Relaxed structures: Pd2Au

One point defect at a time was put into Pd2Au: Pd vacancy; Au-on-Pd antisite; B interstitial. The perfect cell has 27 atoms. Its lattice was held, and the atoms relaxed.

Pd2Au (I4/mmm), relaxed in r2SCAN:
{"group": "I4/mmm", "cell": {"a": 2.802, "c": 12.044}, "sites": [["Au", "2a", 0, 0, 0], ["Pd", "4e", 0, 0, 0.3303]]}

Pd2Au (I4/mmm), relaxed in PBEsol:
{"group": "I4/mmm", "cell": {"a": 2.781, "c": 11.903}, "sites": [["Au", "2a", 0, 0, 0], ["Pd", "4e", 0, 0, 0.3303]]}

Pd2Au (I4/mmm), relaxed in r2SCAN+SOC:
{"group": "I4/mmm", "cell": {"a": 2.801, "c": 12.004}, "sites": [["Au", "2a", 0, 0, 0], ["Pd", "4e", 0, 0, 0.3307]]}

A neutral Pd vacancy in Pd2Au (I4/mmm), 27-atom cell, relaxed in r2SCAN:
{"group": "I4mm", "cell": {"a": 8.405, "c": 12.044}, "sites": [["Au", "2a", 0, 0, 0.6656], ["Au", "8c", 0.165, 0.165, 0.1697], ["Au", "8d", 0, 0.333, 0.666], ["Pd", "2a", 0, 0, 0.9986], ["Pd", "8c", 0.1638, 0.1638, 0.4939], ["Pd", "8c", 0.1672, 0.1672, 0.8365], ["Pd", "8d", 0, 0.3319, 0.3364], ["Pd", "8d", 0, 0.3326, 0.9974]]}

A neutral Pd vacancy in Pd2Au (I4/mmm), 27-atom cell, relaxed in PBEsol:
{"group": "I4mm", "cell": {"a": 8.342, "c": 11.903}, "sites": [["Au", "2a", 0, 0, 0.6657], ["Au", "8c", 0.165, 0.165, 0.1696], ["Au", "8d", 0, 0.333, 0.666], ["Pd", "2a", 0, 0, 0.9984], ["Pd", "8c", 0.1639, 0.1639, 0.494], ["Pd", "8c", 0.1672, 0.1672, 0.8366], ["Pd", "8d", 0, 0.3319, 0.3364], ["Pd", "8d", 0, 0.3326, 0.9973]]}

A neutral Pd vacancy in Pd2Au (I4/mmm), 27-atom cell, relaxed in r2SCAN+SOC:
{"group": "I4mm", "cell": {"a": 8.403, "c": 12.004}, "sites": [["Au", "2a", 0, 0, 0.6656], ["Au", "8c", 0.1649, 0.1649, 0.1695], ["Au", "8d", 0, 0.3331, 0.6661], ["Pd", "2a", 0, 0, 0.999], ["Pd", "8c", 0.1639, 0.1639, 0.4945], ["Pd", "8c", 0.1672, 0.1672, 0.836], ["Pd", "8d", 0, 0.3315, 0.3359], ["Pd", "8d", 0, 0.3326, 0.9977]]}

A neutral Au-on-Pd antisite in Pd2Au (I4/mmm), 27-atom cell, relaxed in r2SCAN:
{"group": "I4mm", "cell": {"a": 8.405, "c": 12.044}, "sites": [["Au", "2a", 0, 0, 0.3377], ["Au", "2a", 0, 0, 0.6669], ["Au", "8c", 0.1673, 0.1673, 0.1657], ["Au", "8d", 0, 0.3335, 0.6667], ["Pd", "2a", 0, 0, 0.9966], ["Pd", "8c", 0.1666, 0.1666, 0.8362], ["Pd", "8c", 0.1677, 0.1677, 0.4981], ["Pd", "8d", 0, 0.3333, 0.9968], ["Pd", "8d", 0, 0.3348, 0.3362]]}

A neutral Au-on-Pd antisite in Pd2Au (I4/mmm), 27-atom cell, relaxed in PBEsol:
{"group": "I4mm", "cell": {"a": 8.342, "c": 11.903}, "sites": [["Au", "2a", 0, 0, 0.3372], ["Au", "2a", 0, 0, 0.6668], ["Au", "8c", 0.1673, 0.1673, 0.1658], ["Au", "8d", 0, 0.3335, 0.6667], ["Pd", "2a", 0, 0, 0.9966], ["Pd", "8c", 0.1666, 0.1666, 0.8363], ["Pd", "8c", 0.1676, 0.1676, 0.4979], ["Pd", "8d", 0, 0.3333, 0.9968], ["Pd", "8d", 0, 0.3348, 0.3363]]}

A neutral Au-on-Pd antisite in Pd2Au (I4/mmm), 27-atom cell, relaxed in r2SCAN+SOC:
{"group": "I4mm", "cell": {"a": 8.403, "c": 12.004}, "sites": [["Au", "2a", 0, 0, 0.3375], ["Au", "2a", 0, 0, 0.6669], ["Au", "8c", 0.1672, 0.1672, 0.1658], ["Au", "8d", 0, 0.3335, 0.6667], ["Pd", "2a", 0, 0, 0.997], ["Pd", "8c", 0.1666, 0.1666, 0.8359], ["Pd", "8c", 0.1676, 0.1676, 0.4983], ["Pd", "8d", 0, 0.3333, 0.9971], ["Pd", "8d", 0, 0.3346, 0.3358]]}

A neutral B interstitial in Pd2Au (I4/mmm), 27-atom cell, relaxed in r2SCAN:
{"group": "I4mm", "cell": {"a": 8.405, "c": 12.044}, "sites": [["Au", "2a", 0, 0, 0.6697], ["Au", "8c", 0.1672, 0.1672, 0.1603], ["Au", "8d", 0, 0.3348, 0.662], ["B", "2a", 0, 0, 0.4873], ["Pd", "2a", 0, 0, 0.3213], ["Pd", "2a", 0, 0, 0.9912], ["Pd", "8c", 0.1672, 0.1672, 0.8313], ["Pd", "8c", 0.1711, 0.1711, 0.4922], ["Pd", "8d", 0, 0.3342, 0.9913], ["Pd", "8d", 0, 0.3354, 0.3296]]}

A neutral B interstitial in Pd2Au (I4/mmm), 27-atom cell, relaxed in PBEsol:
{"group": "I4mm", "cell": {"a": 8.342, "c": 11.903}, "sites": [["Au", "2a", 0, 0, 0.67], ["Au", "8c", 0.1671, 0.1671, 0.1605], ["Au", "8d", 0, 0.3346, 0.6618], ["B", "2a", 0, 0, 0.4886], ["Pd", "2a", 0, 0, 0.3212], ["Pd", "2a", 0, 0, 0.991], ["Pd", "8c", 0.1673, 0.1673, 0.8312], ["Pd", "8c", 0.1718, 0.1718, 0.4921], ["Pd", "8d", 0, 0.3341, 0.9912], ["Pd", "8d", 0, 0.3353, 0.3297]]}

A neutral B interstitial in Pd2Au (I4/mmm), 27-atom cell, relaxed in r2SCAN+SOC:
{"group": "I4mm", "cell": {"a": 8.403, "c": 12.004}, "sites": [["Au", "2a", 0, 0, 0.6697], ["Au", "8c", 0.1672, 0.1672, 0.1604], ["Au", "8d", 0, 0.3348, 0.662], ["B", "2a", 0, 0, 0.4875], ["Pd", "2a", 0, 0, 0.3209], ["Pd", "2a", 0, 0, 0.9916], ["Pd", "8c", 0.1672, 0.1672, 0.8309], ["Pd", "8c", 0.1712, 0.1712, 0.4924], ["Pd", "8d", 0, 0.3341, 0.9916], ["Pd", "8d", 0, 0.3353, 0.3293]]}
